Relaxed structures: Pd3CuZn

Films of Pd3CuZn were cut with (001), (010) or (110) faces. Each has the bulk's composition, and bare surfaces. Indices refer to the conventional cell of the ordered crystal (Cmcm). On the tetragonal axes of the simpler crystal in which Cu and Zn aren't told apart, (001) is of the type {110}, (010) is of the type {001} and (110) is of the type {112}. The in-plane lattice was held at the bulk's, and all atoms relaxed.

Pd3CuZn (Cmcm), relaxed in PBEsol:
{"group": "Cmcm", "cell": {"a": 4.04, "b": 16.619, "c": 4.043}, "sites": [["Cu", "4c", 0, 0.3478, 0.25], ["Pd", "4c", 0, 0.0569, 0.75], ["Pd", "4c", 0, 0.2498, 0.75], ["Pd", "4c", 0, 0.4432, 0.75], ["Zn", "4c", 0, 0.1524, 0.25]]}

Pd3CuZn (Cmcm), relaxed in r2SCAN+SOC:
{"group": "Cmcm", "cell": {"a": 4.097, "b": 16.474, "c": 4.101}, "sites": [["Cu", "4c", 0, 0.3477, 0.25], ["Pd", "4c", 0, 0.0578, 0.75], ["Pd", "4c", 0, 0.2499, 0.75], ["Pd", "4c", 0, 0.4424, 0.75], ["Zn", "4c", 0, 0.1526, 0.25]]}

The (001) surface of Pd3CuZn (Cmcm), 8.1 Å film, relaxed in r2SCAN:
20
Lattice="8.4909 -0.044 0 -0.9677 3.9809 0 0 0 19.0651" pbc="T T F"
Pd 0.963 0.234 6.532
Pd 3.997 0.972 6.469
Pd 7.061 1.716 6.516
Cu 1.968 2.586 6.475
Zn 5.066 3.34 6.456
Zn 2.455 0.597 8.522
Cu 5.552 1.35 8.503
Pd 0.441 2.215 8.514
Pd 3.516 2.963 8.499
Pd 6.598 3.712 8.506
Zn 5.068 3.34 10.544
Pd 0.926 0.225 10.559
Pd 4.007 0.974 10.566
Pd 7.082 1.722 10.551
Cu 1.971 2.587 10.562
Pd 0.463 2.22 12.549
Pd 6.561 3.703 12.533
Zn 2.457 0.597 12.609
Cu 5.555 1.35 12.59
Pd 3.527 2.965 12.596

The (001) surface of Pd3CuZn (Cmcm), 8.1 Å film, relaxed in PBEsol:
20
Lattice="8.5515 0.0001 0 -0.9543 3.9255 0 0 0 19.0651" pbc="T T F"
Pd 4.026 0.979 6.508
Cu 1.984 2.561 6.517
Zn 5.125 3.325 6.483
Pd 0.95 0.231 6.578
Pd 7.143 1.736 6.568
Zn 2.478 0.602 8.537
Cu 5.596 1.36 8.516
Pd 0.445 2.187 8.533
Pd 3.559 2.944 8.506
Pd 6.674 3.701 8.519
Pd 0.924 0.225 10.546
Pd 7.153 1.739 10.533
Cu 2.001 2.565 10.549
Zn 5.12 3.323 10.528
Pd 4.039 0.982 10.56
Cu 5.613 1.365 12.548
Pd 0.454 2.189 12.497
Pd 6.647 3.695 12.487
Zn 2.472 0.601 12.582
Pd 3.572 2.947 12.557

The (001) surface of Pd3CuZn (Cmcm), 8.1 Å film, relaxed in r2SCAN+SOC:
20
Lattice="8.4882 -0.0449 0 -0.9678 3.9813 0 0 0 19.0651" pbc="T T F"
Pd 0.961 0.234 6.531
Pd 3.995 0.971 6.469
Pd 7.06 1.716 6.517
Cu 1.967 2.586 6.475
Zn 5.065 3.339 6.454
Zn 2.455 0.597 8.521
Cu 5.55 1.349 8.503
Pd 0.441 2.215 8.514
Pd 3.515 2.963 8.498
Pd 6.595 3.712 8.505
Zn 5.066 3.34 10.544
Pd 0.925 0.225 10.56
Pd 4.006 0.974 10.567
Pd 7.079 1.721 10.551
Cu 1.97 2.587 10.562
Pd 0.461 2.22 12.548
Pd 6.559 3.703 12.534
Zn 2.456 0.597 12.611
Cu 5.554 1.35 12.59
Pd 3.525 2.965 12.596

The (010) surface of Pd3CuZn (Cmcm), 8.3 Å film, relaxed in r2SCAN:
10
Lattice="4.1 0 0 0 4.0968 0 0 0 19.4225" pbc="T T F"
Pd 1.025 0 6.575
Pd 3.075 2.048 6.576
Zn 3.075 0 8.101
Cu 1.025 2.048 8.11
Pd 1.025 0 9.711
Pd 3.075 2.048 9.711
Cu 3.075 0 11.313
Zn 1.025 2.048 11.322
Pd 1.025 0 12.847
Pd 3.075 2.048 12.847

The (010) surface of Pd3CuZn (Cmcm), 8.3 Å film, relaxed in PBEsol:
10
Lattice="4.0434 0 0 0 4.0398 0 0 0 19.4225" pbc="T T F"
Pd 1.011 0 6.529
Pd 3.033 2.02 6.529
Zn 3.033 0 8.082
Cu 1.011 2.02 8.09
Pd 1.011 0 9.711
Pd 3.033 2.02 9.711
Cu 3.033 0 11.333
Zn 1.011 2.02 11.341
Pd 1.011 0 12.894
Pd 3.033 2.02 12.894

The (010) surface of Pd3CuZn (Cmcm), 8.3 Å film, relaxed in r2SCAN+SOC:
10
Lattice="4.1004 0 0 0 4.0972 0 0 0 19.4225" pbc="T T F"
Pd 1.025 0 6.576
Pd 3.075 2.049 6.576
Zn 3.075 0 8.1
Cu 1.025 2.049 8.11
Pd 1.025 0 9.711
Pd 3.075 2.049 9.711
Cu 3.075 0 11.313
Zn 1.025 2.049 11.322
Pd 1.025 0 12.846
Pd 3.075 2.049 12.846

The (110) surface of Pd3CuZn (Cmcm), 7.9 Å film, relaxed in r2SCAN:
20
Lattice="4.1 0 0 0 8.4909 0 0 0 20.4045" pbc="T T F"
Pd 1.025 1.049 6.592
Zn 3.075 2.533 6.876
Pd 1.025 4.064 7.276
Cu 3.075 5.595 7.62
Pd 1.025 7.06 7.977
Pd 3.075 0.41 8.39
Cu 1.025 1.987 8.855
Pd 3.075 3.569 9.217
Zn 1.025 5.127 9.65
Pd 3.075 6.641 9.977
Pd 1.025 8.445 10.428
Zn 3.075 1.469 10.755
Pd 1.025 3.027 11.188
Cu 3.075 4.609 11.55
Pd 1.025 6.186 12.015
Pd 3.075 8.026 12.428
Cu 1.025 1.001 12.784
Pd 3.075 2.532 13.128
Zn 1.025 4.063 13.528
Pd 3.075 5.547 13.812

The (110) surface of Pd3CuZn (Cmcm), 7.9 Å film, relaxed in PBEsol:
20
Lattice="4.0434 0 0 0 8.5515 0 0 0 20.4045" pbc="T T F"
Pd 1.011 0.991 6.644
Zn 3.033 2.504 6.907
Pd 1.011 4.06 7.311
Cu 3.033 5.613 7.655
Pd 1.011 7.101 8.008
Pd 3.033 0.375 8.414
Cu 1.011 1.987 8.873
Pd 3.033 3.585 9.223
Zn 1.011 5.155 9.658
Pd 3.033 6.701 9.986
Pd 1.011 8.494 10.419
Zn 3.033 1.488 10.746
Pd 1.011 3.058 11.182
Cu 3.033 4.656 11.532
Pd 1.011 6.268 11.991
Pd 3.033 8.093 12.396
Cu 1.011 1.029 12.75
Pd 3.033 2.582 13.094
Zn 1.011 4.139 13.498
Pd 3.033 5.652 13.76

The (110) surface of Pd3CuZn (Cmcm), 7.9 Å film, relaxed in r2SCAN+SOC:
20
Lattice="4.1004 0 0 0 8.4882 0 0 0 20.4045" pbc="T T F"
Pd 1.025 1.048 6.593
Zn 3.075 2.532 6.874
Pd 1.025 4.063 7.277
Cu 3.075 5.594 7.619
Pd 1.025 7.059 7.978
Pd 3.075 0.409 8.388
Cu 1.025 1.986 8.855
Pd 3.075 3.568 9.216
Zn 1.025 5.125 9.65
Pd 3.075 6.639 9.976
Pd 1.025 8.443 10.429
Zn 3.075 1.469 10.754
Pd 1.025 3.026 11.188
Cu 3.075 4.608 11.549
Pd 1.025 6.185 12.016
Pd 3.075 8.023 12.426
Cu 1.025 0.999 12.786
Pd 3.075 2.531 13.127
Zn 1.025 4.062 13.531
Pd 3.075 5.546 13.811
